Trigonal GaAl6P7 from first principles

The starting structure is that of AlP (F-43m), with 1/7 of the Al replaced by Ga in one ordered arrangement.

PBEsol: plane-wave DFT (VASP), gave the structure
MACE-MPA-0+D3(BJ): machine-learned potential, relaxed for itself
r2SCAN: meta-GGA DFT (VASP), at the PBEsol geometry

Computing times, on virtual CPUs of a shared server
Method | k-points | One run
PBEsol (VASP) | 7×7×7 | 3.2 min on 6 CPUs
r2SCAN (VASP) | 7×7×7 | 22 min on 16 CPUs
MACE-MPA-0+D3(BJ) | n/a | under 1 s on 1 CPU
One run is the wall time to compute the 14-atom cell from scratch, at fixed geometry with those k-points, plus any analysis of its bands, orbitals and charges, which differs between methods.

The formation energy's elemental references include orthorhombic P.

The crystal is trigonal (R3m). Its primitive cell in POSCAR format:
GaAl6P7
1.0
0 0 -3.8659
3.348 0 -1.933
-1.116 -22.0879 -1.933
Al P Ga
6 7 1
Direct
0.9999 0 0.0001
0.5713 0.7144 0.1431
0.1425 0.4287 0.2862
0.286 0.857 0.5711
0.8573 0.5713 0.714
0.4286 0.2857 0.857
0.6428 0.6786 0.0359
0.2141 0.393 0.1789
0.7855 0.1072 0.3218
0.3573 0.8214 0.464
0.9289 0.5356 0.6067
0.5002 0.2499 0.7498
0.0714 0.9643 0.8928
0.7142 0.1429 0.4286

At 0 K, MACE-MPA-0+D3(BJ) finds no imaginary vibration in a supercell of 56 atoms.

Property | Method and value
Band gap (eV) | PBEsol gives 1.38, r2SCAN gives 1.83
Formation energy (eV/atom) | PBEsol gives −0.549, MACE-MPA-0+D3(BJ) gives −0.559
Volume per atom (Å³) | PBEsol gives 20.42, MACE-MPA-0+D3(BJ) gives 20.16
Bulk modulus (GPa) | MACE-MPA-0+D3(BJ) gives 99

In PBEsol the gap is indirect; the valence edge is mainly P p; the conduction edge is mainly Al p and P s. The tight-binding model GFN1-xTB disagrees on the bulk modulus, giving 68 GPa.